Relaxed structures from a DFT study of Rh on Si's site in SiC (F-43m)

They can include metastable forms and reference structures, such as a clean host or a free molecule. Learned potentials proposed many of the starting structures, and made any amorphous part.

A periodic cell (C36RhSi35, net moment 1 μB), relaxed in HSE06:
72
Lattice="0 -4.3567 8.7134 8.7134 0 4.3567 -4.3567 8.7134 0" pbc="T T T"
Rh -4.354 8.706 0.003
C 1.178 1.135 1.132
C -1.095 3.264 1.092
Si 2.207 -0.013 2.19
Si -0.006 2.179 2.182
Si -2.185 4.355 2.184
Si 2.181 4.358 2.181
Si -0.002 6.524 2.182
C 1.09 -1.09 3.265
C -1.093 1.087 3.266
C 3.276 1.091 3.28
C 1.093 3.27 3.268
C -1.095 5.441 3.269
C 3.262 5.454 3.273
C 1.07 7.618 3.27
Si -0.001 0.001 4.354
Si 4.352 0 4.367
Si -2.177 2.181 4.358
Si 2.178 2.18 4.36
Si 6.503 2.191 4.376
Si 0.001 4.349 4.351
Si 4.348 4.369 4.362
Si -2.182 6.532 4.359
Si 2.147 6.525 4.351
C 3.264 -1.093 5.448
C 1.091 1.085 5.443
C -1.077 3.261 5.431
C 3.262 3.274 5.449
C -3.268 5.44 5.449
C 1.079 5.434 5.447
C 5.446 5.451 5.449
C 5.424 1.095 5.457
C 3.165 7.586 5.501
Si 0.004 -2.179 6.534
Si 4.361 -2.175 6.535
Si 2.177 -0.002 6.536
Si 6.503 0.014 6.55
Si 0.003 2.173 6.533
Si 4.342 2.183 6.543
Si -2.151 4.362 6.521
Si 2.172 4.355 6.537
Si 4.354 6.531 6.545
C 1.095 -1.1 7.626
C 5.429 -1.087 7.64
C -1.073 1.069 7.625
C 3.259 1.088 7.63
C -3.164 3.219 7.572
C 1.087 3.262 7.627
C 5.439 3.266 7.629
C -1.075 5.444 7.617
C 3.259 5.44 7.633
Si 2.208 -2.174 8.701
Si 6.528 -2.176 8.717
Si 0.006 -0.014 8.717
Si 4.352 0.004 8.721
Si -2.149 2.163 8.722
Si 2.174 2.174 8.719
Si -0.001 4.353 8.71
Si 4.352 4.354 8.721
C 5.432 -3.266 9.797
C 3.275 -1.078 9.809
C 7.622 -1.087 9.8
C 1.088 1.081 9.806
C 5.45 1.089 9.803
C -1.075 3.257 9.806
C 3.261 3.266 9.811
Si 4.356 -2.173 10.897
Si 6.536 0 10.897
Si 4.356 2.173 10.889
Si 2.147 4.344 10.887
C 7.53 -3.221 11.948
C 5.432 -1.072 11.986

A periodic cell (C36RhSi35, charge -1, net moment 2 μB), relaxed in HSE06:
72
Lattice="0 -4.3567 8.7134 8.7134 0 4.3567 -4.3567 8.7134 0" pbc="T T T"
C 1.19 1.184 1.13
C -1.092 3.279 1.091
Si 2.188 0 2.164
Si 0.005 2.187 2.164
Si -2.18 4.358 2.184
Si 0 6.532 2.182
C 1.089 -1.087 3.259
C -1.086 1.094 3.25
C 3.274 1.089 3.275
C 1.088 3.276 3.272
C -1.091 5.444 3.273
C 3.257 5.439 3.268
C 1.076 7.622 3.271
Si -0.002 0.007 4.342
Si 4.357 0.003 4.361
Si -2.175 2.176 4.354
Si 2.178 2.181 4.352
Si 6.516 2.2 4.363
Si -0.003 4.347 4.358
Si 4.346 4.367 4.359
Si -2.184 6.536 4.357
Si 2.159 6.519 4.353
C 3.266 -1.089 5.447
C 1.09 1.091 5.44
C 5.434 1.095 5.45
C -1.087 3.261 5.435
C 3.262 3.27 5.448
C 1.07 5.426 5.441
C 5.448 5.434 5.45
C -3.269 5.444 5.455
C 3.17 7.526 5.496
Si -0.004 -2.168 6.544
Si 2.179 0.005 6.533
Si 6.533 -0.003 6.519
Si -0.001 2.175 6.536
Si 4.353 2.183 6.538
Si -2.174 4.35 6.547
Si 2.176 4.361 6.536
Si 0.007 6.534 6.532
Si 4.352 6.529 6.526
C 1.103 -1.084 7.621
C 5.438 -1.087 7.628
C -1.067 1.066 7.627
C 3.266 1.094 7.628
C -3.167 3.171 7.58
C 1.092 3.264 7.625
C 5.444 3.266 7.63
C -1.077 5.446 7.616
C 3.271 5.435 7.638
Rh 0.006 -4.352 8.713
Si 2.202 -2.167 8.702
Si 6.535 -2.176 8.712
Si 0.012 -0.009 8.713
Si 4.365 0.005 8.712
Si -2.16 2.158 8.722
Si 2.18 2.181 8.723
Si -0.001 4.358 8.708
Si 4.355 4.354 8.728
C 5.438 -3.267 9.794
C 3.286 -1.068 9.797
C 7.626 -1.076 9.787
C 1.092 1.085 9.806
C 5.451 1.087 9.793
C -1.074 3.259 9.801
C 3.27 3.264 9.82
Si 4.355 -2.172 10.89
Si 2.183 -0.005 10.891
Si 6.536 0.001 10.894
Si 4.362 2.166 10.905
Si 2.169 4.363 10.905
C 7.526 -3.164 11.933
C 5.423 -1.066 11.983

A periodic cell (C36RhSi35, net moment 1 μB), relaxed in HSE06:
72
Lattice="0 -4.3567 8.7134 8.7134 0 4.3567 -4.3567 8.7134 0" pbc="T T T"
C 1.147 1.181 1.12
C -1.089 3.282 1.085
Si 2.185 -0.003 2.174
Si -0.006 2.204 2.178
Si -2.177 4.356 2.181
Si 0.002 6.534 2.172
C -1.089 1.097 3.248
C 1.091 -1.091 3.257
C 3.274 1.091 3.264
C 1.089 3.278 3.272
C -1.087 5.447 3.263
C 3.255 5.429 3.261
C 1.093 7.621 3.263
Si 0.002 0.01 4.334
Si 2.18 2.182 4.349
Si -2.173 6.54 4.35
Si 2.163 6.505 4.347
Si 4.366 0.004 4.351
Rh 8.704 0.008 4.357
Si 6.526 2.21 4.356
Si -0.008 4.353 4.356
Si 4.351 4.36 4.353
C 3.273 -1.085 5.437
C 1.089 1.094 5.432
C 5.452 1.094 5.438
C -1.094 3.258 5.438
C 3.266 3.269 5.44
C 1.074 5.429 5.442
C 5.447 5.428 5.45
C -3.266 5.452 5.439
C 3.217 7.516 5.498
Si 0.013 -2.145 6.511
Si 2.184 0.013 6.521
Si 6.534 -0.002 6.528
Si 0 2.175 6.53
Si 4.359 2.184 6.529
Si -2.184 4.362 6.528
Si 2.179 4.356 6.535
Si 0.001 6.534 6.525
Si 4.365 6.506 6.546
C 1.1 -1.073 7.606
C 5.438 -1.094 7.618
C -1.081 1.078 7.617
C 3.272 1.095 7.614
C -3.229 3.189 7.585
C 1.086 3.264 7.618
C 5.446 3.267 7.623
C -1.092 5.445 7.613
C 3.271 5.426 7.64
Si 2.191 -2.154 8.688
Si 6.537 -2.178 8.705
Si 0.008 0 8.703
Si 4.36 0.002 8.701
Si -2.172 2.151 8.724
Si 2.177 2.177 8.707
Si 6.533 2.178 8.705
Si 4.357 4.348 8.724
Si -0.005 4.357 8.702
C 5.44 -3.267 9.79
C 3.28 -1.077 9.79
C 7.625 -1.069 9.773
C 1.09 1.087 9.797
C 5.447 1.085 9.786
C -1.091 3.264 9.793
C 3.266 3.256 9.807
Si 4.357 -2.174 10.882
Si 2.177 -0.008 10.881
Si 6.535 0.002 10.881
Si 4.341 2.148 10.882
Si 2.174 4.357 10.882
C 7.584 -3.165 11.913
C 5.432 -1.075 11.971

A periodic cell (C36RhSi35, charge -3, net moment 2 μB), relaxed in HSE06:
72
Lattice="0 -4.3567 8.7134 8.7134 0 4.3567 -4.3567 8.7134 0" pbc="T T T"
C -1.087 3.272 1.09
C 1.219 1.188 1.189
Si 2.183 0.008 2.168
Si 0.019 2.166 2.161
Si -2.178 4.356 2.175
Si 2.186 4.358 2.182
Si -0.001 6.537 2.18
C 1.095 -1.09 3.27
C -1.083 1.098 3.264
C 3.287 1.085 3.291
C 1.09 3.286 3.276
C -1.089 5.443 3.267
C 3.254 5.447 3.27
C 1.075 7.621 3.268
Si 0 0.008 4.343
Si 2.182 2.183 4.348
Si 6.538 2.175 4.348
Si 4.367 0.003 4.368
Si -2.171 2.174 4.361
Si 0.002 4.353 4.359
Si 4.351 4.377 4.354
Si -2.185 6.532 4.357
Si 2.178 6.547 4.367
C 1.094 1.093 5.44
C -1.08 3.272 5.429
C 3.265 3.274 5.449
C -3.269 5.441 5.441
C 1.071 5.431 5.439
C 3.269 -1.094 5.45
C 5.442 1.093 5.455
C 5.447 5.441 5.452
C 3.146 7.521 5.545
Si -0.011 -2.195 6.549
Si 2.175 -0.002 6.535
Si 6.547 -0.004 6.525
Si -0.007 2.177 6.532
Si 4.358 2.179 6.533
Si 2.176 4.367 6.535
Si 0.01 6.531 6.541
Si 4.343 6.547 6.525
Si -2.19 4.349 6.552
C -3.15 3.162 7.527
C 1.101 -1.094 7.62
C 5.43 -1.079 7.636
C -1.066 1.067 7.628
C 3.264 1.091 7.622
C 1.088 3.263 7.62
C 5.446 3.263 7.628
C -1.081 5.444 7.614
C 3.271 5.43 7.642
Rh 0.005 -4.346 8.717
Si 2.179 -2.198 8.717
Si 6.532 -2.175 8.712
Si 0.012 -0.012 8.708
Si 4.36 0.003 8.717
Si -2.181 2.181 8.703
Si 2.178 2.177 8.717
Si -0.011 4.361 8.702
Si 4.352 4.351 8.726
C 5.426 -3.272 9.781
C 3.278 -1.066 9.799
C 7.63 -1.073 9.785
C 1.09 1.085 9.804
C 5.443 1.082 9.785
C -1.077 3.259 9.8
C 3.263 3.256 9.807
Si 4.355 -2.174 10.89
Si 6.535 0.006 10.892
Si 4.368 2.183 10.91
Si 2.175 4.366 10.904
C 7.499 -3.168 11.881
C 5.43 -1.062 11.985

A periodic cell (C36RhSi35, charge -2, net moment 3 μB), relaxed in HSE06:
72
Lattice="0 -4.3567 8.7134 8.7134 0 4.3567 -4.3567 8.7134 0" pbc="T T T"
Rh 0.004 0.004 0.002
C -1.086 3.272 1.09
C 1.194 1.19 1.193
Si 2.18 0.008 2.176
Si 0.013 2.178 2.174
Si -2.177 4.356 2.174
Si 2.184 4.358 2.183
Si 0 6.539 2.178
C 1.093 -1.089 3.273
C -1.085 1.098 3.267
C 3.288 1.085 3.287
C 1.092 3.287 3.28
C -1.088 5.444 3.267
C 3.259 5.446 3.27
C 1.084 7.622 3.269
Si 0.001 0.009 4.345
Si 6.538 2.18 4.348
Si 4.369 0.002 4.366
Si -2.173 2.176 4.36
Si 2.182 2.183 4.351
Si 0.004 4.355 4.36
Si 4.35 4.371 4.356
Si -2.181 6.534 4.355
Si 2.181 6.541 4.369
C 3.27 -1.093 5.448
C 1.094 1.092 5.443
C -1.078 3.27 5.428
C 3.266 3.27 5.45
C -3.269 5.444 5.439
C 1.073 5.434 5.445
C 5.446 5.441 5.449
C 5.448 1.09 5.454
C 3.168 7.525 5.549
Si -0.01 -2.18 6.534
Si 2.178 -0.002 6.535
Si 6.544 -0.007 6.535
Si -0.005 2.178 6.532
Si 4.361 2.179 6.534
Si -2.186 4.347 6.536
Si 2.177 4.363 6.537
Si 0.004 6.532 6.539
Si 4.349 6.537 6.536
C -3.168 3.165 7.522
C 1.1 -1.093 7.621
C 5.428 -1.086 7.635
C -1.07 1.07 7.626
C 3.265 1.091 7.623
C 1.086 3.265 7.622
C 5.448 3.265 7.626
C -1.092 5.443 7.616
C 3.27 5.428 7.644
Si 2.179 -2.187 8.723
Si 6.532 -2.176 8.713
Si 0.009 -0.011 8.709
Si 4.359 -0.001 8.717
Si -2.183 2.178 8.703
Si 2.178 2.18 8.716
Si 4.354 4.349 8.723
Si -0.014 4.359 8.705
C 5.424 -3.271 9.784
C 3.278 -1.07 9.801
C 7.627 -1.07 9.781
C 1.091 1.086 9.803
C 5.444 1.078 9.784
C -1.085 3.262 9.8
C 3.265 3.259 9.805
Si 4.355 -2.174 10.892
Si 6.534 0.003 10.889
Si 4.365 2.175 10.897
Si 2.176 4.367 10.895
C 7.519 -3.165 11.878
C 5.429 -1.068 11.984

A periodic cell (C36RhSi35, charge -1), relaxed in HSE06:
72
Lattice="0 -4.3567 8.7134 8.7134 0 4.3567 -4.3567 8.7134 0" pbc="T T T"
C 1.232 1.131 1.127
C -1.094 3.257 1.088
Si 2.213 -0.009 2.174
Si 0.015 2.16 2.157
Si -2.182 4.354 2.177
Si -0.002 6.522 2.18
C 1.092 -1.086 3.26
C -1.088 1.091 3.26
C 3.28 1.089 3.285
C 1.092 3.268 3.259
C -1.096 5.438 3.269
C 3.26 5.46 3.269
C 1.056 7.616 3.265
Si 0.006 4.345 4.346
Si 2.147 6.54 4.348
Si -0.002 0.001 4.35
Si 4.353 0.001 4.368
Si -2.171 2.183 4.356
Si 2.18 2.18 4.353
Si 6.499 2.18 4.367
Si 4.349 4.379 4.356
Si -2.186 6.532 4.357
C 3.264 -1.094 5.449
C 1.092 1.087 5.443
C -1.074 3.267 5.427
C 3.261 3.277 5.444
C 1.079 5.431 5.436
C 5.45 5.454 5.445
C 5.416 1.099 5.461
C -3.269 5.44 5.451
C 3.131 7.589 5.485
Si 4.373 -2.172 6.532
Si 2.174 -0.006 6.538
Si 6.51 0.016 6.533
Si 0.001 2.176 6.533
Si 4.34 2.187 6.54
Si -2.148 4.363 6.534
Si 2.175 4.364 6.53
Si 4.347 6.555 6.518
Si -0.012 -2.198 6.553
C 1.098 -1.109 7.627
C 5.433 -1.076 7.64
C -1.065 1.065 7.628
C 3.259 1.089 7.63
C -3.126 3.222 7.581
C 1.095 3.263 7.621
C 5.44 3.267 7.627
C -1.06 5.45 7.608
C 3.266 5.449 7.624
Si 2.217 -2.186 8.704
Si 6.53 -2.172 8.713
Si 0.01 -0.021 8.716
Si 4.36 0.01 8.724
Si -2.143 2.176 8.719
Si 2.178 2.176 8.721
Rh -4.352 4.356 8.714
Si 0.003 4.356 8.701
Si 4.351 4.359 8.719
C 5.433 -3.267 9.784
C 3.283 -1.07 9.806
C 7.626 -1.087 9.802
C 1.092 1.079 9.804
C 5.453 1.099 9.804
C -1.058 3.256 9.804
C 3.264 3.269 9.813
Si 4.359 -2.175 10.894
Si 2.188 0.002 10.891
Si 6.538 0.005 10.899
Si 4.37 2.196 10.91
Si 2.143 4.349 10.897
C 7.482 -3.226 11.945
C 5.429 -1.063 11.985

A periodic cell (C36RhSi35, charge +1), relaxed in DD-RSH-CAM:
72
Lattice="0 -4.3567 8.7134 8.7134 0 4.3567 -4.3567 8.7134 0" pbc="T T T"
C 1.136 1.137 1.129
C -1.091 3.271 1.084
Si 2.199 -0.021 2.189
Si -0.021 2.195 2.191
Si -2.18 4.354 2.181
Si -0.001 6.527 2.171
C 1.091 -1.089 3.266
C -1.096 1.094 3.267
C 3.271 1.089 3.264
C 1.089 3.27 3.266
C -1.09 5.442 3.263
C 3.261 5.433 3.26
C 1.084 7.618 3.26
Si 2.163 6.516 4.329
Si 0 0.006 4.35
Si 4.357 -0.002 4.353
Si 2.176 2.176 4.351
Si 6.514 2.197 4.373
Si -0.002 4.355 4.351
Si 4.35 4.355 4.355
Si -2.172 6.535 4.351
C 3.268 -1.09 5.439
C 1.087 1.089 5.439
C 5.437 1.091 5.442
C -1.088 3.262 5.436
C 3.262 3.266 5.439
C -3.269 5.446 5.433
C 1.09 5.444 5.438
C 5.445 5.437 5.443
C 3.231 7.588 5.479
Si 0.021 -2.157 6.509
Si 2.182 0.005 6.524
Si 6.516 0.022 6.545
Si 0 2.176 6.53
Si 4.348 2.182 6.532
Si -2.165 4.376 6.51
Si 2.18 4.357 6.527
Si 0.007 6.541 6.522
Si 4.379 6.517 6.548
C 1.093 -1.087 7.616
C 5.441 -1.092 7.622
C -1.089 1.084 7.618
C 3.265 1.088 7.618
C -3.232 3.227 7.579
C 1.087 3.267 7.613
C 5.442 3.264 7.621
C -1.082 5.446 7.608
C 3.266 5.442 7.623
Rh 0.003 -4.351 8.708
Si 2.2 -2.164 8.684
Si 6.537 -2.177 8.707
Si 0.003 -0.001 8.707
Si 4.353 0.001 8.706
Si -2.165 2.158 8.73
Si 2.171 2.174 8.701
Si 6.527 2.183 8.714
Si 0.001 4.355 8.701
Si 4.355 4.351 8.708
C 5.442 -3.267 9.791
C 3.273 -1.088 9.796
C 7.62 -1.082 9.793
C 1.088 1.085 9.796
C 5.444 1.085 9.798
C -1.084 3.263 9.794
C 3.263 3.26 9.793
Si 4.356 -2.181 10.885
Si 2.174 -0.01 10.88
Si 6.531 0 10.89
Si 4.33 2.154 10.87
Si 2.159 4.334 10.867
C 7.58 -3.225 11.93
C 5.438 -1.087 11.975

A periodic cell (C36RhSi35, net moment 1 μB), relaxed in DD-RSH-CAM:
72
Lattice="0 -4.3567 8.7134 8.7134 0 4.3567 -4.3567 8.7134 0" pbc="T T T"
C 1.172 1.133 1.129
C -1.095 3.264 1.092
Si 2.205 -0.013 2.189
Si -0.008 2.179 2.182
Si -2.185 4.356 2.184
Si 2.181 4.359 2.182
Si -0.002 6.525 2.182
C 1.09 -1.09 3.265
C -1.094 1.086 3.266
C 3.275 1.091 3.279
C 1.093 3.27 3.268
C -1.095 5.441 3.269
C 3.263 5.455 3.273
C 1.071 7.618 3.27
Si -0.001 0.001 4.354
Si 4.352 0 4.367
Si -2.177 2.181 4.358
Si 2.178 2.18 4.36
Si 6.504 2.19 4.377
Si 0.001 4.35 4.351
Si 4.348 4.369 4.362
Si -2.181 6.532 4.359
Si 2.148 6.526 4.353
Rh 4.359 8.703 4.359
C 3.264 -1.093 5.448
C 1.091 1.085 5.443
C -1.075 3.261 5.43
C 3.262 3.273 5.449
C -3.267 5.44 5.448
C 1.079 5.434 5.447
C 5.446 5.452 5.448
C 5.423 1.095 5.457
C 3.165 7.588 5.503
Si 0.005 -2.179 6.534
Si 4.361 -2.175 6.535
Si 2.177 -0.002 6.536
Si 0.003 2.174 6.533
Si 4.342 2.183 6.543
Si -2.15 4.361 6.52
Si 2.172 4.355 6.537
Si 4.353 6.531 6.545
Si 6.502 0.013 6.551
C 1.095 -1.1 7.627
C 5.428 -1.087 7.641
C -1.072 1.07 7.625
C 3.259 1.088 7.63
C -3.163 3.22 7.568
C 1.087 3.262 7.627
C 5.439 3.266 7.629
C -1.075 5.444 7.617
C 3.258 5.44 7.633
Si 2.206 -2.175 8.701
Si 6.528 -2.176 8.717
Si 0.006 -0.014 8.717
Si 4.351 0.004 8.721
Si -2.149 2.164 8.72
Si 2.174 2.174 8.719
Si 0 4.354 8.71
Si 4.353 4.354 8.721
C 5.433 -3.266 9.799
C 3.274 -1.079 9.809
C 7.622 -1.088 9.8
C 1.088 1.082 9.806
C 5.45 1.088 9.803
C -1.076 3.257 9.805
C 3.262 3.266 9.811
Si 4.355 -2.172 10.897
Si 6.536 -0.001 10.897
Si 4.357 2.173 10.888
Si 2.149 4.345 10.889
C 7.535 -3.222 11.951
C 5.432 -1.073 11.987

A periodic cell (C36RhSi35, charge -1, net moment 2 μB), relaxed in DD-RSH-CAM:
72
Lattice="0 -4.3567 8.7134 8.7134 0 4.3567 -4.3567 8.7134 0" pbc="T T T"
C 1.19 1.183 1.128
C -1.093 3.278 1.09
Si 2.188 0 2.163
Si 0.006 2.187 2.163
Si -2.18 4.357 2.183
Si 0.001 6.532 2.182
C -1.087 1.093 3.248
C 1.088 -1.087 3.258
C 3.273 1.088 3.274
C 1.089 3.276 3.271
C -1.091 5.444 3.272
C 3.256 5.44 3.269
C 1.077 7.622 3.271
Si -0.002 0.007 4.341
Si 4.357 0.004 4.361
Si -2.175 2.175 4.353
Si 2.178 2.181 4.352
Si 6.515 2.201 4.361
Si -0.004 4.346 4.358
Si 4.346 4.368 4.359
Si -2.185 6.535 4.357
Si 2.159 6.519 4.356
C 3.266 -1.09 5.447
C 1.09 1.091 5.44
C 5.434 1.095 5.449
C -1.086 3.26 5.435
C 3.262 3.27 5.448
C 1.069 5.425 5.44
C 5.448 5.435 5.45
C -3.269 5.444 5.456
C 3.169 7.526 5.497
Si -0.005 -2.168 6.543
Si 2.179 0.005 6.533
Si 6.532 -0.005 6.519
Si -0.001 2.175 6.536
Si 4.353 2.183 6.538
Si -2.174 4.349 6.546
Si 2.176 4.361 6.536
Si 0.007 6.533 6.532
Si 4.35 6.528 6.526
C 1.103 -1.085 7.621
C 5.437 -1.087 7.629
C -1.066 1.066 7.627
C 3.266 1.094 7.628
C -3.166 3.172 7.582
C 1.092 3.264 7.625
C 5.444 3.266 7.63
C -1.077 5.445 7.616
C 3.271 5.434 7.639
Rh 0.006 -4.352 8.713
Si 2.203 -2.167 8.702
Si 6.535 -2.176 8.712
Si 0.012 -0.009 8.713
Si 4.366 0.005 8.712
Si -2.159 2.157 8.72
Si 2.181 2.181 8.724
Si 0 4.358 8.708
Si 4.355 4.353 8.729
C 5.438 -3.267 9.794
C 3.286 -1.068 9.798
C 7.626 -1.076 9.786
C 1.093 1.085 9.806
C 5.451 1.087 9.793
C -1.074 3.259 9.8
C 3.271 3.264 9.822
Si 4.355 -2.171 10.89
Si 2.184 -0.004 10.891
Si 6.537 0.002 10.895
Si 4.364 2.167 10.907
Si 2.169 4.365 10.906
C 7.526 -3.162 11.933
C 5.423 -1.065 11.983

A periodic cell (C36RhSi35, net moment 1 μB), relaxed in DD-RSH-CAM:
72
Lattice="0 -4.3567 8.7134 8.7134 0 4.3567 -4.3567 8.7134 0" pbc="T T T"
C 1.147 1.178 1.117
C -1.088 3.281 1.084
Si 2.184 -0.004 2.174
Si -0.006 2.202 2.176
Si -2.176 4.356 2.18
Si 0.002 6.535 2.172
C -1.089 1.097 3.248
C 1.091 -1.091 3.257
C 3.273 1.091 3.264
C 1.089 3.277 3.271
C -1.087 5.447 3.263
C 3.255 5.429 3.262
C 1.094 7.62 3.264
Si 0.002 0.011 4.334
Si 2.179 2.181 4.349
Si -2.173 6.54 4.349
Si 2.164 6.505 4.349
Si 4.366 0.004 4.351
Rh 8.702 0.008 4.358
Si 6.527 2.208 4.354
Si -0.008 4.352 4.355
Si 4.351 4.36 4.353
C 3.273 -1.085 5.438
C 1.089 1.094 5.432
C 5.453 1.094 5.438
C -1.094 3.258 5.438
C 3.266 3.269 5.44
C 1.073 5.428 5.442
C -3.266 5.452 5.438
C 5.446 5.429 5.45
C 3.217 7.514 5.501
Si 0.013 -2.145 6.51
Si 2.185 0.013 6.521
Si 6.534 -0.003 6.529
Si -0.001 2.176 6.53
Si 4.359 2.184 6.528
Si -2.184 4.363 6.527
Si 2.179 4.356 6.535
Si 0.002 6.534 6.525
Si 4.363 6.505 6.546
C 1.1 -1.072 7.606
C 5.437 -1.094 7.619
C -1.083 1.08 7.617
C 3.272 1.095 7.615
C -3.23 3.196 7.586
C 1.087 3.264 7.618
C 5.446 3.267 7.623
C -1.091 5.446 7.613
C 3.271 5.426 7.641
Si 2.191 -2.155 8.687
Si 6.538 -2.178 8.705
Si 0.008 0 8.703
Si 4.36 0.003 8.703
Si -2.174 2.153 8.725
Si 2.177 2.177 8.707
Si 6.532 2.178 8.705
Si 4.358 4.347 8.724
Si -0.004 4.357 8.703
C 5.44 -3.267 9.791
C 3.279 -1.077 9.791
C 7.625 -1.068 9.773
C 1.09 1.087 9.797
C 5.446 1.087 9.788
C -1.091 3.264 9.793
C 3.266 3.256 9.807
Si 4.357 -2.174 10.882
Si 2.177 -0.007 10.882
Si 6.535 0.002 10.881
Si 4.341 2.15 10.884
Si 2.175 4.357 10.883
C 7.587 -3.166 11.911
C 5.433 -1.076 11.971

A periodic cell (C36RhSi35, charge -3, net moment 2 μB), relaxed in DD-RSH-CAM:
72
Lattice="0 -4.3567 8.7134 8.7134 0 4.3567 -4.3567 8.7134 0" pbc="T T T"
C -1.085 3.271 1.089
C 1.215 1.19 1.194
Si 2.184 0.011 2.173
Si 0.02 2.173 2.167
Si -2.177 4.357 2.174
Si 2.186 4.361 2.184
Si -0.001 6.54 2.181
C 1.094 -1.091 3.269
C -1.081 1.097 3.26
C 3.288 1.086 3.292
C 1.092 3.29 3.28
C -1.089 5.444 3.266
C 3.256 5.451 3.272
C 1.079 7.623 3.27
Si 0.001 0.009 4.343
Si 6.537 2.178 4.345
Si 4.367 0.004 4.37
Si -2.17 2.172 4.358
Si 2.183 2.183 4.35
Si 0.002 4.355 4.36
Si 4.35 4.377 4.354
Si -2.185 6.531 4.357
Si 2.177 6.544 4.371
C 1.094 1.091 5.44
C -1.078 3.268 5.427
C 3.266 3.273 5.45
C -3.27 5.44 5.442
C 1.069 5.431 5.442
C 3.268 -1.095 5.451
C 5.447 1.091 5.453
C 5.447 5.442 5.451
C 3.151 7.519 5.547
Si -0.014 -2.189 6.542
Si 2.174 -0.002 6.536
Si 6.545 -0.008 6.528
Si -0.005 2.175 6.532
Si 4.36 2.176 6.533
Si -2.188 4.345 6.547
Si 2.175 4.366 6.536
Si 0.005 6.527 6.542
Si 4.343 6.541 6.529
C -3.153 3.159 7.524
C 1.099 -1.098 7.621
C 5.428 -1.082 7.635
C -1.065 1.066 7.627
C 3.264 1.091 7.622
C 1.087 3.263 7.622
C 5.448 3.263 7.626
C -1.089 5.442 7.617
C 3.27 5.427 7.644
Rh 0.005 -4.345 8.716
Si 2.179 -2.194 8.723
Si 6.53 -2.176 8.711
Si 0.013 -0.01 8.709
Si 4.359 0.003 8.716
Si -2.179 2.179 8.699
Si 2.178 2.178 8.716
Si 4.352 4.349 8.724
Si -0.013 4.361 8.702
C 5.423 -3.271 9.78
C 3.278 -1.064 9.802
C 7.627 -1.071 9.781
C 1.09 1.087 9.806
C 5.444 1.079 9.781
C -1.081 3.261 9.801
C 3.263 3.257 9.809
Si 4.355 -2.173 10.891
Si 6.535 0.007 10.89
Si 4.371 2.178 10.905
Si 2.174 4.37 10.9
C 7.501 -3.164 11.877
C 5.43 -1.061 11.984

A periodic cell (C36RhSi35, charge -2, net moment 3 μB), relaxed in DD-RSH-CAM:
72
Lattice="0 -4.3567 8.7134 8.7134 0 4.3567 -4.3567 8.7134 0" pbc="T T T"
Rh 0.003 0.004 0.002
C -1.085 3.271 1.089
C 1.197 1.191 1.195
Si 2.182 0.011 2.178
Si 0.017 2.18 2.176
Si -2.177 4.357 2.173
Si 2.185 4.36 2.184
Si 0 6.54 2.178
C 1.093 -1.089 3.271
C -1.084 1.098 3.263
C 3.29 1.085 3.29
C 1.093 3.289 3.281
C -1.088 5.445 3.266
C 3.259 5.45 3.271
C 1.085 7.623 3.27
Si 0.001 0.01 4.343
Si 6.537 2.182 4.345
Si 4.37 0.002 4.368
Si -2.172 2.175 4.358
Si 2.183 2.183 4.351
Si 0.004 4.355 4.359
Si 4.349 4.372 4.356
Si -2.182 6.534 4.355
Si 2.179 6.54 4.373
C 3.269 -1.094 5.448
C 1.095 1.091 5.443
C -1.077 3.268 5.426
C -3.269 5.444 5.44
C 1.071 5.433 5.446
C 5.446 5.442 5.449
C 5.451 1.089 5.454
C 3.267 3.271 5.45
C 3.166 7.522 5.551
Si -0.013 -2.178 6.532
Si 2.178 -0.003 6.535
Si 6.543 -0.011 6.537
Si -0.005 2.177 6.531
Si 4.361 2.179 6.534
Si -2.185 4.343 6.534
Si 2.177 4.362 6.538
Si 0.003 6.53 6.54
Si 4.346 6.535 6.537
C -3.166 3.163 7.52
C 1.1 -1.096 7.621
C 5.426 -1.087 7.636
C -1.068 1.068 7.626
C 3.265 1.091 7.623
C 1.085 3.264 7.623
C 5.449 3.265 7.626
C -1.095 5.442 7.616
C 3.27 5.426 7.646
Si 2.181 -2.186 8.727
Si 6.53 -2.176 8.713
Si 0.011 -0.012 8.709
Si 4.359 -0.001 8.717
Si -2.181 2.177 8.7
Si 2.179 2.181 8.717
Si 4.354 4.347 8.724
Si -0.016 4.359 8.704
C 5.422 -3.271 9.783
C 3.278 -1.067 9.802
C 7.627 -1.069 9.779
C 1.091 1.087 9.804
C 5.444 1.077 9.781
C -1.087 3.262 9.8
C 3.265 3.259 9.808
Si 4.354 -2.173 10.892
Si 6.534 0.003 10.888
Si 4.368 2.174 10.896
Si 2.174 4.37 10.893
C 7.516 -3.162 11.875
C 5.428 -1.066 11.984
